Relaxed structures: InBNSb

Films of InBNSb with (11-20) faces were cut to different thicknesses. Each has the bulk's composition, and bare surfaces. Indices refer to the conventional cell of the ordered crystal (P3m1). The in-plane lattice was held at the bulk's, and all atoms relaxed.

InBNSb (P3m1), relaxed in rev-vdW-DF2 (CP2K):
{"group": "P3m1", "cell": {"a": 3.656, "c": 6.2}, "sites": [["B", "1a", 0, 0, 0.0733], ["In", "1b", "1/3", "2/3", 0.4521], ["N", "1a", 0, 0, 0.3198], ["Sb", "1b", "1/3", "2/3", 0.9149]]}

The (11-20) surface of InBNSb (P3m1), 3.6 Å film, relaxed in PBEsol (VASP):
8
Lattice="6.1199 0 0 0 6.2317 0 0 0 14.799" pbc="T T F"
Sb 0.523 3.383 6.016
In 3.127 3.377 6.759
N 4.342 1.811 7.378
B 5.716 1.815 7.388
N 4.342 4.927 7.421
B 5.716 4.931 7.411
In 3.127 0.262 8.04
Sb 0.523 0.267 8.783

The (11-20) surface of InBNSb (P3m1), 3.6 Å film, relaxed in rev-vdW-DF2 (CP2K):
8
Lattice="6.2005 0 0 0 6.3323 0 0 0 14.799" pbc="T T F"
Sb 0.516 3.43 5.991
In 3.174 3.43 6.737
N 4.411 1.847 7.4
B 5.789 1.847 7.4
N 4.411 5.013 7.399
B 5.789 5.013 7.399
In 3.174 0.264 8.062
Sb 0.516 0.264 8.808

The (11-20) surface of InBNSb (P3m1), 5.4 Å film, relaxed in PBEsol (VASP):
12
Lattice="6.1199 0 0 0 6.2317 0 0 0 16.598" pbc="T T F"
Sb 0.396 3.016 6.212
In 3.249 3.247 6.588
N 4.279 5.127 6.724
B 5.641 5.021 6.802
Sb 0.638 0.128 8.299
In 3.411 0.104 8.299
N 4.228 2.135 8.299
B 5.717 2.202 8.299
B 5.641 5.021 9.796
N 4.279 5.127 9.874
In 3.249 3.247 10.01
Sb 0.396 3.016 10.386

The (11-20) surface of InBNSb (P3m1), 5.4 Å film, relaxed in rev-vdW-DF2 (CP2K):
12
Lattice="6.2005 0 0 0 6.3323 0 0 0 16.598" pbc="T T F"
Sb 0.384 3.075 6.176
In 3.322 3.279 6.513
N 4.341 5.224 6.702
B 5.702 5.106 6.776
Sb 0.639 0.123 8.299
In 3.449 0.108 8.299
N 4.299 2.168 8.299
B 5.784 2.226 8.299
B 5.702 5.106 9.822
N 4.341 5.224 9.896
In 3.322 3.279 10.085
Sb 0.384 3.075 10.422

The (11-20) surface of InBNSb (P3m1), 7.2 Å film, relaxed in PBEsol (VASP):
16
Lattice="6.1199 0 0 0 6.2317 0 0 0 18.397" pbc="T T F"
Sb 0.367 3.037 6.176
In 3.328 3.15 6.458
B 5.612 4.996 6.889
N 4.251 5.09 6.858
B 5.681 2.175 8.211
N 4.2 2.129 8.288
Sb 0.6 0.097 8.368
In 3.378 0.097 8.357
Sb 0.6 3.213 10.029
In 3.378 3.213 10.04
N 4.2 5.245 10.109
B 5.681 5.29 10.186
B 5.612 1.881 11.507
N 4.251 1.975 11.539
In 3.328 0.035 11.939
Sb 0.367 6.153 12.221

The (11-20) surface of InBNSb (P3m1), 7.2 Å film, relaxed in rev-vdW-DF2 (CP2K):
16
Lattice="6.2005 0 0 0 6.3323 0 0 0 18.397" pbc="T T F"
Sb 0.359 3.089 6.136
In 3.416 3.182 6.345
B 5.664 5.078 6.85
N 4.306 5.195 6.816
B 5.742 2.205 8.199
N 4.267 2.167 8.279
Sb 0.602 0.087 8.352
In 3.422 0.104 8.352
Sb 0.602 3.253 10.044
In 3.422 3.27 10.045
N 4.267 5.334 10.118
B 5.742 5.371 10.198
B 5.664 1.912 11.547
N 4.306 2.029 11.581
In 3.416 0.015 12.052
Sb 0.359 6.255 12.261
